Relaxed structures: Ge3Si

In Ge3Si, every Si atom was replaced by C or Sn. Each began in the structure of Ge3Si, and the atoms and the lattice relaxed within its symmetry.

Ge3Si (P-3m1), relaxed in PBEsol (GPAW):
{"group": "P-3m1", "cell": {"a": 3.967, "c": 12.993}, "sites": [["Ge", "2c", 0, 0, 0.4057], ["Ge", "2d", "1/3", "2/3", 0.1505], ["Ge", "2d", "1/3", "2/3", 0.3411], ["Si", "2c", 0, 0, 0.0902]]}
